Tetragonal Y2PdInPb4 from first principles

This crystal was modelled from Y2PdCdSn4 (P4/mmm; itself made from YAgSn2 by substitution) by replacing Cd by In, then replacing Sn by Pb.

The geometry is from PBEsol (GPAW, 550 eV cutoff) under symmetry constraints. Values from the machine-learned potential PET-OMAD-S and PBE (VASP) follow a separate relaxation.

Computing times, on virtual CPUs of a shared server
Method | k-points | One run
PBEsol (GPAW) | 8×8×4 | 2.3 min on 6 CPUs
PBE (VASP) | 8×8×4 | not given
LAK (VASP) | 8×8×4 | not given
PET-OMAD-S | n/a | under 1 s on 1 CPU
One run is the wall time to compute the 8-atom cell from scratch, at fixed geometry with those k-points, plus any analysis of its bands, orbitals and charges, which differs between methods.

The density of states is a broadened average over interpolated bands, and can be 20% or more from the value at the Fermi level itself.

The crystal is tetragonal (P4/mmm). Its primitive cell in JSON:
{"lattice_angstrom": [[3.3242, 0.0, 3.3242], [3.3242, 0.0, -3.3242], [0.0, 8.8667, 0.0]], "species": ["Y", "Y", "Pd", "In", "Pb", "Pb", "Pb", "Pb"], "fractional": [[0.0, 0.0, 0.0], [0.0, 0.0, 0.5], [0.5, 0.5, 0.0], [0.5, 0.5, 0.5], [0.0, 0.5, 0.2344], [0.5, 0.0, 0.2344], [0.0, 0.5, 0.7656], [0.5, 0.0, 0.7656]]}

Property | PBEsol | PET-OMAD-S | PBE
Formation energy (eV/atom) | −0.441 | −0.417 | −0.372
Volume per atom (Å³) | 24.50 | 24.70 | 26.06
Bulk modulus (GPa) | n/a | 62 | n/a
Density of states at E_F (states/eV per atom) | 0.50 | n/a | 0.53
Highest phonon at Γ (cm⁻¹) | n/a | 158 | n/a

It has no band gap in PBEsol.

At 0 K, local-orbital PBE in the program CP2K finds no imaginary vibration at the zone centre, though PET-OMAD-S finds a vibration that is very soft or unstable.